Relaxed structures from a DFT study of interstitial C in InAs (F-43m)

They can include metastable forms and reference structures, such as a clean host or a free molecule. Learned potentials proposed many of the starting structures, and made any amorphous part.

A periodic cell (As64CIn64), relaxed in r2SCAN+rVV10:
129
Lattice="-12.1647 0 12.1647 0 12.1647 12.1647 -12.1647 12.1647 0" pbc="T T T"
In -0.087 0.054 0.042
In -9.057 6.07 3.002
In -12.04 9.135 2.958
In -3.054 0.012 3.067
As -4.578 4.557 4.544
As -7.571 7.612 4.54
As -10.59 10.664 4.543
As -13.67 13.684 4.568
In -14.914 9.159 5.909
In -9.049 2.994 6.07
In -3.09 2.996 6.062
In -12.073 6.065 6.067
In -6.072 6.091 6.083
In -0.116 6.067 6.054
In -9.079 9.138 6.07
In -12.077 12.211 6.071
As -7.568 4.546 7.605
As -10.58 7.602 7.595
As -4.551 7.611 7.601
As -13.575 10.677 7.593
As -7.577 10.66 7.604
As -16.741 13.615 7.619
As -10.572 13.741 7.59
As -13.75 16.689 7.599
In -12.048 2.966 9.125
In -14.939 5.935 9.14
In -9.077 6.077 9.13
In -17.221 9.086 9.065
In -12.084 9.129 9.12
In -6.063 9.135 9.129
In -0.062 9.117 9.105
In -15.067 12.24 9.111
In -9.088 12.193 9.124
In -18.218 15.192 9.133
In -12.167 15.203 9.088
In -9.382 18.123 9.148
In -15.23 18.236 9.14
In -21.285 12.075 9.214
As -19.764 13.681 10.646
As -7.571 13.719 10.64
As -10.594 4.552 10.651
As -13.583 7.604 10.662
As -7.573 7.607 10.654
As -10.59 10.659 10.653
As -4.552 10.661 10.651
As -13.616 13.722 10.682
As -16.732 16.721 10.675
As -13.723 19.773 10.658
As -16.508 10.803 10.789
As -10.775 16.67 10.753
In -21.296 9.228 12.079
In -15.227 3.094 12.152
In -12.083 6.08 12.196
In -15.073 9.118 12.228
In -9.085 9.129 12.183
In -18.253 12.232 12.216
In -12.095 12.181 12.18
In -6.085 12.168 12.167
In -21.253 15.218 12.202
In -15.175 15.227 12.189
In -9.089 15.228 12.173
In -18.245 18.256 12.207
In -12.231 18.285 12.229
In -15.23 21.291 12.195
As -16.758 7.632 13.6
As -7.515 16.801 13.58
As -10.537 19.764 13.604
As -13.675 4.581 13.671
As -10.57 7.594 13.728
As -7.568 10.637 13.718
As -19.762 10.662 13.669
As -13.618 10.679 13.717
As -22.813 13.695 13.685
As -16.699 13.727 13.722
As -10.585 13.706 13.708
As -4.546 13.691 13.672
As -19.717 16.705 13.738
As -16.7 19.743 13.732
As -13.699 22.801 13.721
As -13.706 16.747 13.756
In -15.264 6.079 15.141
In -12.171 3.051 15.201
In -18.224 9.147 15.186
In -12.159 9.091 15.197
In -21.251 12.217 15.208
In -15.174 12.192 15.219
In -9.085 12.17 15.228
In -12.135 15.216 15.211
In -6.086 15.185 15.194
In -18.223 21.261 15.246
In -18.083 15.332 15.325
In -21.236 18.216 15.269
In -15.288 18.163 15.338
As -13.514 19.707 16.591
As -13.755 7.606 16.674
As -16.735 10.685 16.715
As -10.761 10.745 16.673
As -19.716 13.749 16.701
As -13.704 13.756 16.741
As -22.845 16.747 16.737
As -10.549 16.699 16.706
As -7.506 13.561 16.813
As -19.8 19.826 16.799
As -16.682 22.767 16.766
As -16.939 16.996 16.995
In -9.352 9.145 18.121
In -15.23 9.148 18.223
In -21.238 15.28 18.208
In -15.286 15.338 18.152
In -18.25 12.213 18.253
In -12.224 12.229 18.276
In -18.264 24.066 18.441
In -18.772 19.099 19.119
As -16.207 19.582 19.549
As -16.708 13.744 19.737
As -13.53 16.603 19.705
As -22.924 19.738 19.728
As -13.728 10.668 19.763
As -10.538 13.606 19.762
As -19.818 16.795 19.84
As -19.96 22.418 19.948
C -19.269 20.714 20.763
In -15.234 12.207 21.279
In -18.229 15.25 21.266
As -19.994 19.933 22.436
As -13.706 13.732 22.795
As -16.704 16.795 22.759
As -22.948 22.844 22.833
In -18.307 18.441 24.079

A periodic cell (As64CIn64, charge +1, atomic moments summing to 0.5 μB), relaxed in r2SCAN+rVV10:
129
Lattice="-12.1647 0 12.1647 0 12.1647 12.1647 -12.1647 12.1647 0" pbc="T T T"
In -9.137 9.134 0.022
In -3.042 0.016 3.032
In -12.154 9.115 3.055
In -6.305 9.088 3.282
As -10.807 10.98 4.392
As -4.567 4.575 4.541
As -13.752 13.795 4.519
As -7.868 7.326 4.841
In -3.076 3.087 6.104
C -9.105 8.023 6.115
In -15.189 9.134 6.075
In -3.053 9.133 6.106
In -9.116 10.136 6.086
In -12.273 12.35 6.098
In -6.051 5.944 6.191
As -10.378 7.321 7.346
As -4.581 7.597 7.607
As -13.613 10.63 7.565
As -16.671 13.625 7.602
As -10.649 13.765 7.61
As -13.699 16.759 7.608
As -7.552 4.391 7.658
As -7.428 10.997 7.775
In -11.935 9.079 8.907
In -12.156 3.032 9.134
In -15.169 6.148 9.142
In -18.247 9.135 9.129
In -6.101 9.119 9.108
In -15.148 12.111 9.133
In -12.182 15.255 9.142
In -15.221 18.252 9.147
In -12.176 21.284 9.141
In -9.017 5.947 9.159
In -9.134 12.363 9.242
In -18.189 15.065 9.186
As -10.66 4.576 10.65
As -7.599 7.597 10.631
As -13.575 7.694 10.559
As -10.592 10.634 10.582
As -4.576 10.656 10.627
As -13.67 13.679 10.64
As -16.723 16.695 10.646
As -16.713 10.634 10.656
As -19.766 13.618 10.704
As -7.555 13.806 10.72
As -10.649 16.759 10.662
As -13.703 19.776 10.662
In -9.093 3.086 12.136
In -12.163 6.14 12.147
In -12.158 12.116 12.117
In -18.222 18.25 12.15
In -12.171 0.019 12.169
In -15.206 3.086 12.173
In -18.235 6.149 12.209
In -15.195 9.119 12.178
In -9.105 9.132 12.156
In -3.043 9.16 12.163
In -18.232 12.107 12.229
In -6.069 12.183 12.168
In -15.202 15.182 12.17
In -9.141 15.26 12.21
In -12.189 18.253 12.182
As -10.635 13.631 13.643
As -22.849 13.801 13.622
As -13.705 4.644 13.671
As -10.632 7.63 13.683
As -13.678 10.644 13.69
As -7.581 10.645 13.673
As -16.729 13.68 13.705
As -4.552 13.708 13.68
As -13.684 16.699 13.691
As -7.58 16.75 13.701
As -19.755 16.759 13.678
As -16.71 19.776 13.667
As -10.645 19.761 13.707
As -13.671 22.819 13.698
As -16.819 7.7 13.799
As -19.808 10.63 13.76
In -21.269 12.357 15.097
In -12.181 3.13 15.195
In -15.232 6.143 15.209
In -9.112 6.113 15.202
In -12.155 9.135 15.218
In -15.25 12.115 15.213
In -9.116 12.143 15.197
In -12.221 15.073 15.158
In -6.088 15.195 15.213
In -18.22 15.257 15.198
In -9.23 18.12 15.188
In -15.19 18.258 15.184
In -18.231 21.284 15.195
As -13.694 7.631 16.738
As -10.637 10.649 16.737
As -13.733 13.63 16.745
As -7.589 13.654 16.72
As -19.755 13.766 16.726
As -10.689 16.557 16.687
As -22.812 16.776 16.727
As -16.703 16.764 16.728
As -19.755 19.787 16.728
As -13.667 19.762 16.731
As -16.708 22.806 16.711
As -16.786 10.639 16.781
In -12.191 18.117 18.145
In -18.123 12.367 18.241
In -15.158 15.265 18.239
In -18.228 24.31 18.244
In -12.173 6.114 18.258
In -12.175 12.145 18.262
In -9.122 15.134 18.256
In -21.284 15.275 18.252
In -18.229 18.279 18.251
In -21.281 21.294 18.255
As -13.7 10.644 19.794
As -10.654 13.655 19.792
As -16.649 13.811 19.822
As -13.669 16.75 19.803
As -19.759 16.776 19.779
As -22.809 19.785 19.778
As -16.709 19.795 19.773
As -19.762 22.815 19.772
In -15.201 12.187 21.306
In -18.223 15.302 21.317
In -21.288 18.278 21.308
In -21.291 24.307 21.309
As -13.694 13.709 22.83
As -16.7 16.816 22.841
As -19.768 19.795 22.83
As -22.826 22.807 22.83

A periodic cell (As27CIn27, charge +2), relaxed in r2SCAN+rVV10:
55
Lattice="9.1235 0 -9.1235 0 9.1235 -9.1235 9.1235 9.1235 0" pbc="T T T"
C 10.553 10.146 -16.824
As 13.727 13.729 -16.753
As 16.726 16.712 -16.718
As 11.371 11.439 -15.988
As 10.514 7.512 -13.704
As 13.622 10.542 -13.748
As 7.512 10.555 -13.687
As 16.659 13.606 -13.713
As 13.654 16.68 -13.719
As 10.611 13.721 -13.639
In 9.082 9.093 -12.159
In 12.119 12.082 -12.197
In 15.158 15.148 -12.208
As 10.542 4.561 -10.727
As 7.544 7.551 -10.695
As 13.643 7.569 -10.682
As 4.54 10.548 -10.727
As 10.596 10.601 -10.67
As 7.561 13.646 -10.681
As 13.656 13.606 -10.707
As 10.644 16.703 -10.651
As 16.749 10.579 -10.621
In 9.092 6.101 -9.151
In 6.081 9.095 -9.158
In 12.123 9.086 -9.168
In 9.079 12.129 -9.166
In 15.148 12.083 -9.174
In 12.113 15.092 -9.197
In 0.06 9.074 -9.069
As 7.515 4.56 -7.702
As 4.535 7.51 -7.731
As 10.603 7.585 -7.641
As 7.573 10.603 -7.648
As 13.624 10.603 -7.646
As 10.598 13.626 -7.645
In 6.015 6.059 -6.106
In 12.113 6.085 -6.128
In 3.012 8.817 -6.108
In 9.076 9.088 -6.124
In 15.125 9.082 -6.146
In 6.043 12.086 -6.127
In 12.119 12.123 -6.127
In 9.05 15.093 -6.126
In 8.747 3.306 -5.818
As 4.509 4.517 -4.607
As 7.557 7.568 -4.61
As 10.598 10.605 -4.622
In 6.029 3.021 -3.076
In 3.017 6.063 -3.098
In 12.095 9.074 -3.127
In 9.071 12.086 -3.097
In 9.048 6.125 -3.007
In 6.079 9.074 -3.045
In 3.299 3.307 -0.363
In 6.124 6.132 -0.063

A periodic cell (As27CIn27, charge +2), relaxed in r2SCAN+rVV10:
55
Lattice="9.1235 0 -9.1235 0 9.1235 -9.1235 9.1235 9.1235 0" pbc="T T T"
As 10.609 10.658 -16.708
As 13.659 13.697 -16.696
As 16.693 16.742 -16.718
In 18.178 15.238 -15.181
As 10.698 7.621 -13.731
As 7.514 10.707 -13.709
As 13.671 10.67 -13.654
As 10.603 13.703 -13.659
As 16.662 13.691 -13.653
As 13.615 16.805 -13.679
In 9.439 9.53 -12.477
In 12.16 12.216 -12.156
In 14.921 15.125 -12.198
In 9.07 3.056 -12.117
In 12.156 6.108 -12.098
In 15.183 9.139 -12.146
As 8.41 6.938 -11.422
As 4.569 10.608 -10.652
As 10.665 4.516 -10.593
As 13.684 7.619 -10.616
As 16.695 10.641 -10.618
As 10.667 10.717 -10.554
As 7.568 13.711 -10.616
As 10.596 16.737 -10.622
As 13.602 13.679 -10.518
C 7.153 7.531 -10.367
In 9.096 0.013 -9.101
In 15.174 6.09 -9.092
In 6.024 9.048 -9.133
In 12.187 9.127 -9.108
In 3.085 12.112 -9.076
In 15.183 12.127 -9.103
In 9.054 12.205 -9.083
In 12.056 15.237 -9.052
In 9.258 5.908 -8.838
As 4.521 7.587 -7.587
As 7.562 10.594 -7.639
As 13.634 10.674 -7.559
As 7.486 4.559 -7.541
As 10.635 7.681 -7.549
As 10.572 13.691 -7.542
In 9.103 3.082 -6.082
In 12.131 6.083 -6.053
In 15.179 9.128 -6.104
In 3.085 9.184 -6.12
In 6.055 12.143 -6.101
In 2.984 3.065 -6.037
In 6.009 6.127 -6.008
In 9.059 9.157 -6.029
As 4.497 4.579 -4.522
As 7.57 7.612 -4.528
As 10.582 10.68 -4.53
In 6.04 3.104 -2.999
In 9.084 6.099 -3.013
In 12.079 9.16 -3.003

A periodic cell (As27CIn27), relaxed in r2SCAN+rVV10:
55
Lattice="9.1235 0 -9.1235 0 9.1235 -9.1235 9.1235 9.1235 0" pbc="T T T"
As 10.621 10.608 -16.779
As 13.629 13.695 -16.791
As 16.684 16.733 -16.759
In 6.113 9.12 -15.162
In 15.153 12.244 -15.23
In 9.076 6.216 -15.131
As 13.766 10.517 -13.885
As 10.611 13.663 -13.785
As 10.674 7.674 -13.673
As 7.661 10.645 -13.67
As 16.713 13.705 -13.708
As 13.679 16.704 -13.709
In 12.12 11.927 -12.523
In 6.089 12.132 -12.169
In 15.187 15.183 -12.151
In 9.334 9.295 -12.078
In 9.124 15.093 -12.142
C 10.858 10.639 -11.251
As 13.557 13.55 -10.842
As 10.61 4.536 -10.693
As 13.644 7.588 -10.711
As 7.659 7.665 -10.728
As 4.527 10.61 -10.685
As 16.688 10.622 -10.694
As 10.61 16.692 -10.688
As 7.602 13.595 -10.578
As 11.185 11.458 -9.635
In 9.043 6.042 -9.198
In 6.026 9.037 -9.205
In 15.094 12.141 -9.226
In 12.094 15.065 -9.246
In 12.175 8.99 -9.061
In 8.849 12.147 -8.734
As 7.522 4.509 -7.702
As 4.52 7.456 -7.742
As 10.543 7.549 -7.639
As 13.697 10.607 -7.579
As 7.393 10.485 -7.477
As 10.56 13.798 -7.508
In 9.073 3.036 -6.174
In 3.054 9.028 -6.232
In 6.051 6.038 -6.134
In 12.142 6.101 -6.121
In 12.119 12.169 -6.118
In 9.079 9.06 -6.042
As 4.559 4.513 -4.577
As 10.614 10.617 -4.601
As 7.587 7.473 -4.549
In 3.009 6.042 -3.103
In 6.09 9.087 -3.099
In 12.136 9.092 -3.086
In 9.09 12.141 -3.09
In 3.007 3.011 -0.047
In 6.055 6.082 -0.042
In 9.09 9.104 -0.048

A periodic cell (As27CIn27, charge +1, atomic moments summing to 0.5 μB), relaxed in r2SCAN+rVV10:
55
Lattice="9.1235 0 -9.1235 0 9.1235 -9.1235 9.1235 9.1235 0" pbc="T T T"
In 12.133 12.136 -17.973
As 16.688 16.688 -16.777
As 10.57 10.561 -16.678
As 13.725 13.702 -16.662
As 10.566 7.66 -13.79
As 7.657 10.564 -13.778
As 13.702 10.648 -13.692
As 10.649 13.683 -13.698
As 16.75 13.69 -13.678
As 13.686 16.735 -13.681
In 12.144 6.378 -12.212
In 9.136 9.132 -12.16
In 6.366 12.142 -12.213
In 12.174 12.17 -12.182
In 15.207 15.204 -12.182
As 10.977 4.355 -10.858
As 4.329 10.972 -10.89
As 7.596 7.605 -10.667
As 10.659 10.645 -10.662
As 13.686 13.685 -10.664
As 10.667 16.737 -10.657
As 13.731 7.681 -10.627
As 16.75 10.668 -10.646
As 7.683 13.708 -10.627
In 9.146 6.025 -9.203
In 6.004 9.197 -9.229
In 12.161 9.153 -9.106
In 9.165 12.15 -9.11
In 15.191 12.159 -9.146
In 12.166 15.2 -9.143
As 10.646 7.547 -7.669
As 7.565 10.635 -7.67
As 7.593 4.55 -7.634
As 4.556 7.608 -7.641
As 13.686 10.661 -7.599
As 10.67 13.683 -7.605
In 9.026 9.012 -6.204
In 9.128 3.063 -6.092
In 6.027 6.035 -6.094
In 12.161 6.108 -6.067
In 3.08 9.134 -6.087
In 15.176 9.087 -6.129
In 12.106 12.103 -6.078
In 6.135 12.151 -6.063
In 9.093 15.176 -6.139
As 10.528 10.543 -4.685
As 7.556 7.546 -4.583
As 4.357 4.347 -4.253
In 9.158 6.113 -3.066
In 12.096 9.14 -3.126
In 6.134 9.161 -3.062
In 9.148 12.117 -3.102
C 3.523 3.544 -2.58
In 6.046 6.038 -0.051
In 9.095 9.085 -0.038

A periodic cell (As27CIn27, charge +2), relaxed in HSE06:
55
Lattice="9.1235 0 -9.1235 0 9.1235 -9.1235 9.1235 9.1235 0" pbc="T T T"
As 13.712 13.754 -16.668
C 10.05 10.604 -16.634
As 16.639 16.71 -16.633
As 10.565 13.623 -13.764
As 10.546 7.593 -13.659
As 7.556 10.599 -13.702
As 13.692 10.719 -13.662
As 16.681 13.714 -13.672
As 13.589 16.721 -13.655
In 12.154 6.118 -12.196
In 15.191 9.119 -12.163
In 12.087 12.197 -12.168
In 15.147 15.233 -12.16
In 9.072 9.16 -12.12
As 10.557 4.636 -10.711
As 13.653 7.622 -10.651
As 4.613 10.666 -10.715
As 16.652 10.728 -10.671
As 13.606 13.724 -10.665
As 7.548 7.615 -10.644
As 10.619 10.656 -10.643
As 7.593 13.709 -10.647
As 10.567 16.787 -10.604
In 15.205 6.128 -9.151
In 9.082 6.136 -9.11
In 12.136 9.142 -9.127
In 17.96 9.107 -9.125
In 6.089 9.158 -9.101
In 9.111 12.186 -9.139
In 15.105 12.211 -9.137
In 12.1 15.228 -9.124
As 2.315 10.031 -8.352
As 7.586 4.541 -7.657
As 4.597 7.551 -7.614
As 10.616 7.626 -7.616
As 7.616 10.659 -7.612
As 13.643 10.658 -7.612
As 10.624 13.688 -7.609
In 9.003 2.953 -6.145
In 6.127 6.04 -6.074
In 12.075 6.101 -6.074
In 9.107 9.13 -6.085
In 6.119 12.163 -6.105
In 12.15 12.183 -6.091
In 9.104 15.165 -6.094
In 15.08 9.129 -6.047
In 3.272 8.867 -5.786
As 4.543 4.577 -4.575
As 7.588 7.618 -4.568
As 10.621 10.664 -4.587
In 6.133 3.089 -3.108
In 9.104 6.079 -3.072
In 9.103 12.164 -3.093
In 12.094 9.16 -3.037
In 3.368 3.473 -0.366

A periodic cell (As27CIn27, charge +1, net moment 1 μB), relaxed in HSE06:
55
Lattice="9.1235 0 -9.1235 0 9.1235 -9.1235 9.1235 9.1235 0" pbc="T T T"
As 10.467 10.941 -16.9
As 13.687 13.742 -16.735
As 16.738 16.705 -16.738
In 12.168 10.111 -15.202
In 15.31 12.342 -15.212
In 15.219 18.225 -15.209
As 10.893 7.297 -13.943
As 7.68 10.581 -13.722
As 10.631 13.736 -13.679
As 13.683 16.744 -13.672
As 16.775 13.783 -13.611
As 13.863 10.965 -13.508
In 9.31 9.027 -12.34
In 6.105 6.182 -12.109
In 6.156 11.97 -12.085
In 12.148 12.33 -12.059
In 12.147 18.229 -12.14
As 10.566 4.646 -10.692
As 13.681 7.578 -10.671
As 10.683 10.591 -10.716
As 7.588 7.759 -10.623
As 4.509 10.593 -10.559
As 16.709 10.636 -10.646
As 7.595 13.625 -10.645
As 13.733 13.771 -10.571
As 10.624 16.701 -10.622
In 12.164 3.207 -9.222
In 9.042 11.979 -9.198
In 9.072 6.175 -9.143
In 12.171 9.102 -9.137
In 15.192 12.139 -9.114
In 12.016 15.076 -9.113
In 9.116 18.228 -9.124
In 5.869 9.044 -8.905
As 7.536 4.634 -7.652
As 10.569 13.464 -7.656
As 10.63 7.621 -7.603
As 7.519 10.597 -7.553
As 13.693 10.6 -7.611
As 4.27 7.306 -7.311
In 9.107 15.075 -6.214
In 9.022 3.192 -6.068
In 12.161 6.126 -6.08
In 9.098 9.105 -6.065
In 12.157 12.085 -6.073
C 3.038 7.992 -6.04
In 6.07 5.941 -5.945
As 7.569 7.575 -4.555
As 4.615 4.338 -4.487
As 10.617 10.605 -4.537
In 6.064 9.102 -3.051
In 3.156 5.942 -3.033
In 9.088 6.077 -3.017
In 9.115 12.144 -3.039
In 6.101 6.082 -0.032

A periodic cell (As27CIn27), relaxed in HSE06:
55
Lattice="9.1235 0 -9.1235 0 9.1235 -9.1235 9.1235 9.1235 0" pbc="T T T"
In 15.172 15.165 -18.221
As 10.551 10.642 -16.738
As 13.617 13.698 -16.67
As 16.723 16.656 -16.701
In 12.17 9.188 -15.256
In 15.142 17.984 -15.059
In 14.639 12.965 -14.347
As 17.215 13.438 -13.99
As 10.428 13.63 -13.753
As 10.713 7.62 -13.709
As 7.509 10.554 -13.681
As 13.554 10.693 -13.601
As 13.508 16.261 -13.521
C 14.184 14.559 -12.702
In 7.109 5.985 -12.273
In 9.179 9.147 -12.199
In 15.159 9.147 -12.187
In 11.833 12.056 -12.16
In 6.038 12.126 -12.144
In 12.186 18.083 -12.077
As 13.41 13.824 -11.052
As 16.686 10.721 -10.727
As 10.708 4.539 -10.634
As 13.693 7.593 -10.635
As 7.722 7.727 -10.55
As 4.546 10.581 -10.619
As 7.557 13.64 -10.621
As 10.451 16.748 -10.645
As 10.527 10.592 -10.509
In 15.066 12.313 -9.352
In 12.152 15.323 -9.257
In 9.179 6.067 -9.116
In 12.196 9.123 -9.103
In 18.093 9.181 -9.12
In 3.047 12.111 -9.076
In 6.157 9.267 -8.988
In 8.992 12.119 -8.995
As 10.818 13.613 -7.763
As 7.496 4.583 -7.715
As 4.545 7.648 -7.662
As 10.558 7.699 -7.617
As 13.804 10.58 -7.62
As 7.386 10.9 -7.357
In 0.279 6.106 -6.282
In 8.916 2.992 -6.161
In 11.91 6.044 -6.194
In 8.994 9.245 -6.154
In 6.033 6.109 -6.125
In 12.241 12.086 -6.125
As 4.574 4.532 -4.593
As 7.538 7.645 -4.612
As 10.797 10.46 -4.616
In 0.245 2.878 -3.052
In 3.084 6.067 -3.06
In 8.991 6.07 -3.078

A periodic cell (As27CIn27, charge +1, net moment 1 μB), relaxed in HSE06:
55
Lattice="9.1235 0 -9.1235 0 9.1235 -9.1235 9.1235 9.1235 0" pbc="T T T"
C 9.903 10.545 -16.676
As 13.766 13.81 -16.643
As 16.615 16.678 -16.636
As 10.544 13.621 -13.791
As 10.565 7.594 -13.682
As 7.559 10.616 -13.734
As 13.692 10.698 -13.662
As 16.703 13.691 -13.647
As 13.575 16.735 -13.631
In 12.139 6.1 -12.2
In 9.068 9.157 -12.158
In 12.08 12.203 -12.199
In 15.147 15.223 -12.166
As 10.604 4.6 -10.674
As 7.556 7.614 -10.658
As 13.651 7.609 -10.666
As 4.621 10.687 -10.733
As 10.615 10.652 -10.666
As 7.595 13.701 -10.675
As 13.588 13.722 -10.673
As 16.662 10.681 -10.644
As 10.517 16.8 -10.582
In 15.108 12.204 -9.164
In 9.092 6.122 -9.13
In 12.139 9.141 -9.144
In 6.066 9.161 -9.13
In 9.103 12.181 -9.15
In 12.078 15.251 -9.142
In 18.01 9.131 -9.01
As 2.426 10.296 -8.182
As 7.569 4.55 -7.674
As 4.599 7.54 -7.633
As 10.617 7.624 -7.622
As 7.601 10.653 -7.62
As 13.65 10.65 -7.619
As 10.617 13.684 -7.616
In 9.014 2.943 -6.21
In 6.116 6.046 -6.095
In 12.085 6.108 -6.064
In 9.104 9.132 -6.088
In 6.116 12.165 -6.091
In 12.143 12.171 -6.098
In 9.091 15.162 -6.092
In 15.083 9.109 -6.044
In 3.247 8.904 -5.868
As 4.539 4.575 -4.591
As 7.591 7.602 -4.577
As 10.622 10.654 -4.574
In 6.127 3.076 -3.128
In 9.133 6.086 -3.067
In 2.955 0.036 -2.979
In 6.08 9.11 -3.041
In 9.11 12.142 -3.043
In 3.384 3.421 -0.238
In 6.099 6.127 -0.046

A periodic cell (As27CIn27, charge +4), relaxed in HSE06:
55
Lattice="9.1235 0 -9.1235 0 9.1235 -9.1235 9.1235 9.1235 0" pbc="T T T"
As 13.717 13.635 -16.79
As 10.739 10.629 -16.735
As 16.711 16.638 -16.71
In 15.161 12.173 -15.17
As 10.673 7.558 -13.698
As 13.693 10.583 -13.697
As 16.791 13.628 -13.732
As 7.673 10.67 -13.612
As 11.038 13.939 -13.374
As 13.393 16.292 -13.413
C 12.56 14.802 -12.571
In 9.18 9.037 -12.18
In 6.4 6.092 -12.138
In 12.09 11.818 -12.095
As 13.361 13.938 -11.058
As 10.678 4.524 -10.682
As 13.695 7.558 -10.673
As 4.614 10.619 -10.679
As 16.725 10.636 -10.742
As 7.635 13.662 -10.656
As 7.653 7.666 -10.567
As 10.542 10.536 -10.538
As 10.543 16.842 -10.537
In 9.204 6.067 -9.21
In 12.194 9.046 -9.174
In 2.938 6.197 -9.072
In 6.079 9.16 -9.081
In 9.083 12.164 -9.078
In 9.025 0.084 -9.032
In 6.332 2.864 -8.966
As 10.557 7.677 -7.669
As 13.635 10.655 -7.65
As 7.637 4.669 -7.611
As 4.59 7.588 -7.62
As 7.563 10.676 -7.565
As 10.669 13.654 -7.631
In 12.119 6.102 -6.412
In 6.343 0.244 -6.313
In 9.01 2.876 -6.302
In 3.057 3.081 -6.063
In 0.065 6.047 -6.083
In 3.066 9.054 -6.072
In 9.082 9.164 -6.076
In 6.054 6.103 -6.043
As 4.577 4.558 -4.569
As 7.626 7.592 -4.581
As 10.684 10.618 -4.613
In 0.075 3.023 -3.084
In 3.056 6.052 -3.058
In 6.067 9.056 -3.065
In 6.071 3.085 -3.041
In 2.942 0.064 -2.937
In 9.081 6.196 -2.931
In 3.081 3.022 -0.076
In 6.078 6.05 -0.059

A periodic cell (As27CIn27, charge -2), relaxed in HSE06:
55
Lattice="9.1235 0 -9.1235 0 9.1235 -9.1235 9.1235 9.1235 0" pbc="T T T"
In 9.488 9.509 -17.878
As 14.065 14.049 -16.998
As 16.925 16.946 -16.66
As 11.908 11.903 -16.406
C 10.515 10.541 -16.23
In 14.785 12.031 -15.456
In 18.112 15.113 -15.173
In 15.063 18.087 -15.166
In 11.858 9.146 -15.142
In 9.111 11.835 -15.12
As 13.427 16.46 -13.885
As 16.498 13.526 -13.828
As 10.505 7.515 -13.627
As 7.468 10.494 -13.626
As 13.61 10.534 -13.604
As 10.522 13.575 -13.599
In 18.16 12.191 -12.255
In 15.067 15.135 -12.287
In 8.995 9.011 -12.068
In 15.268 9.198 -12.099
In 12.099 12.087 -12.107
In 9.217 15.251 -12.08
As 10.615 4.637 -10.827
As 4.608 10.598 -10.813
As 13.727 7.642 -10.66
As 7.66 13.704 -10.662
As 7.439 7.451 -10.634
As 10.562 10.546 -10.592
As 13.637 13.634 -10.615
As 16.873 10.656 -10.53
As 10.653 16.879 -10.516
In 9.082 6.001 -9.153
In 6.111 3.043 -9.104
In 3.032 6.1 -9.11
In 5.981 9.081 -9.133
In 12.147 9.057 -9.091
In 9.069 12.127 -9.084
As 10.598 7.499 -7.618
As 7.508 10.584 -7.617
As 13.678 10.607 -7.601
As 10.602 13.681 -7.596
As 7.669 4.459 -7.514
As 4.453 7.651 -7.515
In 11.933 5.52 -6.429
In 6.116 6.106 -6.102
In 9.082 9.072 -6.099
In 12.139 12.141 -6.099
As 4.566 4.568 -4.609
As 10.607 10.614 -4.592
As 7.616 7.593 -4.495
In 6.118 3.077 -3.085
In 3.084 6.152 -3.107
In 12.167 9.021 -3.149
In 3.465 3.467 -0.462
In 6.461 6.428 -0.125

A periodic cell (As27CIn27, charge -1, net moment 1 μB), relaxed in HSE06:
55
Lattice="9.1235 0 -9.1235 0 9.1235 -9.1235 9.1235 9.1235 0" pbc="T T T"
In 9.34 9.359 -17.945
As 13.899 13.859 -16.884
As 16.81 16.841 -16.687
As 11.622 11.8 -16.428
C 10.322 10.402 -16.298
In 12.097 14.989 -15.325
In 11.835 9.131 -15.216
In 9.022 11.797 -15.158
In 18.17 15.159 -15.193
In 15.098 18.147 -15.179
As 13.607 10.589 -13.752
As 10.514 13.591 -13.738
As 16.654 13.611 -13.705
As 13.562 16.573 -13.737
As 10.533 7.541 -13.626
As 7.462 10.499 -13.58
In 15.227 9.204 -12.181
In 12.114 12.145 -12.227
In 15.145 15.151 -12.178
In 9.031 9.029 -12.061
In 9.181 15.236 -12.149
As 10.666 4.614 -10.77
As 4.685 10.553 -10.825
As 13.715 7.655 -10.679
As 10.607 10.612 -10.66
As 7.635 13.723 -10.659
As 7.535 7.469 -10.565
As 16.812 10.631 -10.568
As 13.627 13.631 -10.645
As 10.616 16.828 -10.554
In 9.136 5.962 -9.087
In 6.033 9.081 -9.094
In 12.144 9.105 -9.137
In 9.103 12.15 -9.135
In 15.21 12.158 -9.13
In 12.148 15.217 -9.139
As 10.636 7.549 -7.624
As 4.444 7.651 -7.554
As 7.579 10.616 -7.62
As 13.671 10.616 -7.609
As 10.612 13.687 -7.611
As 7.632 4.448 -7.53
In 5.987 12.143 -6.161
In 6.085 6.105 -6.119
In 9.108 9.083 -6.106
In 12.149 12.157 -6.108
As 4.556 4.576 -4.607
As 10.631 10.621 -4.598
As 7.597 7.602 -4.548
In 6.117 3.108 -3.084
In 3.078 6.143 -3.093
In 12.134 9.06 -3.093
In 9.114 12.146 -3.062
In 3.417 3.263 -0.435
In 6.266 6.287 -0.057

A periodic cell (As27CIn27, charge +3, net moment 1 μB), relaxed in HSE06:
55
Lattice="9.1235 0 -9.1235 0 9.1235 -9.1235 9.1235 9.1235 0" pbc="T T T"
As 13.718 13.649 -16.807
As 10.698 10.639 -16.725
As 16.705 16.679 -16.705
In 15.164 12.192 -15.178
As 10.666 7.567 -13.706
As 13.7 10.576 -13.719
As 16.81 13.637 -13.742
As 7.633 10.643 -13.64
As 11.055 13.961 -13.403
As 13.423 16.317 -13.434
C 12.58 14.807 -12.591
In 6.419 6.117 -12.157
In 9.162 9.066 -12.197
In 12.097 11.834 -12.129
As 13.407 13.932 -11.103
As 10.678 4.53 -10.676
As 13.698 7.563 -10.669
As 4.597 10.619 -10.675
As 16.717 10.64 -10.706
As 7.634 13.663 -10.675
As 7.671 7.672 -10.563
As 10.554 10.549 -10.562
As 10.553 16.824 -10.556
In 9.179 6.045 -9.188
In 12.201 9.076 -9.172
In 2.965 6.18 -9.113
In 6.077 9.159 -9.087
In 9.093 12.174 -9.094
In 9.035 0.073 -9.033
In 6.299 2.854 -8.914
As 10.551 7.687 -7.691
As 7.647 4.625 -7.583
As 4.591 7.577 -7.627
As 13.647 10.619 -7.603
As 7.567 10.684 -7.574
As 10.685 13.659 -7.645
In 12.129 6.13 -6.42
In 9.075 2.941 -6.163
In 6.167 0.075 -6.127
In 3.057 3.066 -6.073
In 0.062 6.065 -6.122
In 6.061 6.082 -6.059
In 3.051 9.063 -6.104
In 9.083 9.166 -6.08
As 4.575 4.551 -4.566
As 7.617 7.591 -4.589
As 10.672 10.625 -4.601
In 0.057 3.021 -3.063
In 3.055 6.062 -3.061
In 6.077 9.069 -3.057
In 2.948 0.047 -2.951
In 6.08 3.057 -3.048
In 9.092 6.191 -2.953
In 3.062 3.01 -0.055
In 6.112 6.069 -0.051
